Crystal record: Nb2Mo3WCr2N4 (I4mm)

Nb2Mo3WCr2N4 was modelled from TaMo2CrN2 (P4mm; itself made from TaMoN by substitution) by replacing Ta by Nb, then replacing 25% of the Mo by W in an ordered pattern.

Method
Structure relaxed by PBEsol in the program VASP. Relaxed separately: the machine-learned potential SevenNet-l3i5.

Computing times, on virtual CPUs of a shared AMD EPYC server
Method | k-points | One run
PBEsol (VASP) | 7×7×7 | not given
r2SCAN (VASP) | 7×7×7 | not given
SCAN+rVV10 (VASP) | 7×7×7 | not given
SevenNet-l3i5 | n/a | 1.3 s on 1 CPU
PBEsol+DMFT (w2dynamics) | 8×8×8 | 33 min on 16 CPUs
One run is the wall time to compute the 12-atom cell from scratch, at fixed geometry with those k-points, plus any analysis of its bands, orbitals and charges, which differs between methods. DMFT's k-points and times are for primitive cells, which can have fewer atoms, and one run covers its bands and all the iterations of its loop.

The density of states is a broadened average over interpolated bands, and can be 20% or more from the value at the Fermi level itself. The spins were started parallel, and another order may lie lower. The k-mesh alone can make changes of about 3% in the density of states, so its trend here is hardly resolved.

Structure
The crystal is tetragonal (I4mm). Its primitive cell in POSCAR format:
Nb2Mo3WCr2N4
1.0
3.0341 -3.0341 0
3.0341 3.0341 0
-3.0341 0 7.5714
N Cr W Mo Nb
4 2 1 3 2
Direct
0.1893 0.1893 0.3786
0.6893 0.6893 0.3786
0.3156 0.8156 0.6312
0.8157 0.3157 0.6315
0.3273 0.3273 0.6546
0.8273 0.8273 0.6546
0.447 0.947 0.894
0.9469 0.4469 0.8939
0.0471 0.0471 0.0941
0.5471 0.5471 0.0941
0.1737 0.6737 0.3473
0.6738 0.1738 0.3476

Stability
At 0 K, SevenNet-l3i5 finds it unstable, with imaginary vibration at the zone centre (down to 224i cm⁻¹). Its PBEsol energy of mixing from NbMo2CrN2 and NbW2CrN2 in the P4mm structure is −4 meV/atom.

Properties
Property | PBEsol | SevenNet-l3i5
Formation energy (eV/atom) | −0.603 | −0.516
Spin moment per atom (μB) | 0.27 | n/a
Volume per atom (Å³) | 11.62 | 12.02
Density of states within 0.4 eV of E_F (states/eV per atom) | 0.51 | n/a

It has no band gap in PBEsol, and the states at the Fermi level are mainly Cr d and Mo d. Dynamical mean-field theory (PBEsol+DMFT in w2dynamics; U = 5.7 eV and J = 0.7 eV on Cr d; U = 3.7 eV and J = 0.53 eV on Mo d; U = 3.1 eV and J = 0.48 eV on Nb d; a static U of 6 eV on N p) describes the paramagnet at 600 K. Such results depend on U and J, and some true Mott insulators stay metals. The paramagnet is a bad metal, in which d electrons of Cr scatter too strongly to form quasiparticles, so it has no mass enhancement. It has unscreened d moments of up to 1.9 μB.